Relaxed structures: PbSnO2

In PbSnO2, every Pb atom was replaced by Ge or Ba. Each began in the structure of PbSnO2, and the atoms and the lattice relaxed within its symmetry.

PbSnO2 (P4/nmm), relaxed in rev-vdW-DF2 (VASP):
{"group": "P4/nmm", "origin": 2, "cell": {"a": 3.928, "c": 10.01}, "sites": [["O", "4f", 0.25, 0.75, 0.2388], ["Pb", "2c", 0.25, 0.25, 0.3623], ["Sn", "2c", 0.25, 0.25, 0.8738]]}

PbSnO2 (P4/nmm), relaxed in r2SCAN+rVV10 (VASP):
{"group": "P4/nmm", "origin": 2, "cell": {"a": 3.882, "c": 9.893}, "sites": [["O", "4f", 0.25, 0.75, 0.2378], ["Pb", "2c", 0.25, 0.25, 0.3624], ["Sn", "2c", 0.25, 0.25, 0.8754]]}

PbSnO2 (P4/nmm), relaxed in vdW-DF-C09 (SIESTA):
{"group": "P4/nmm", "origin": 2, "cell": {"a": 3.953, "c": 9.75}, "sites": [["O", "4f", 0.25, 0.75, 0.2391], ["Pb", "2c", 0.25, 0.25, 0.3662], ["Sn", "2c", 0.25, 0.25, 0.8772]]}

GeSnO2 (P4/nmm), unstable to distortion according to a learned potential, relaxed in rev-vdW-DF2 (VASP):
{"group": "P4/nmm", "origin": 2, "cell": {"a": 3.73, "c": 9.275}, "sites": [["Ge", "2c", 0.25, 0.25, 0.3742], ["O", "4f", 0.25, 0.75, 0.2659], ["Sn", "2c", 0.25, 0.25, 0.8635]]}

BaSnO2 (P4/nmm), unstable to distortion according to a learned potential, relaxed in vdW-DF-C09 (SIESTA):
{"group": "P4/nmm", "origin": 2, "cell": {"a": 4.399, "c": 7.893}, "sites": [["Ba", "2c", 0.25, 0.25, 0.3923], ["O", "4f", 0.25, 0.75, 0.2508], ["Sn", "2c", 0.25, 0.25, 0.8734]]}

BaSnO2 (P4/nmm), held on the lattice of PbSnO2, relaxed in rev-vdW-DF2 (VASP):
{"group": "P4/nmm", "origin": 2, "cell": {"a": 3.928, "c": 10.01}, "sites": [["Ba", "2c", 0.25, 0.25, 0.3608], ["O", "4f", 0.25, 0.75, 0.2253], ["Sn", "2c", 0.25, 0.25, 0.8838]]}
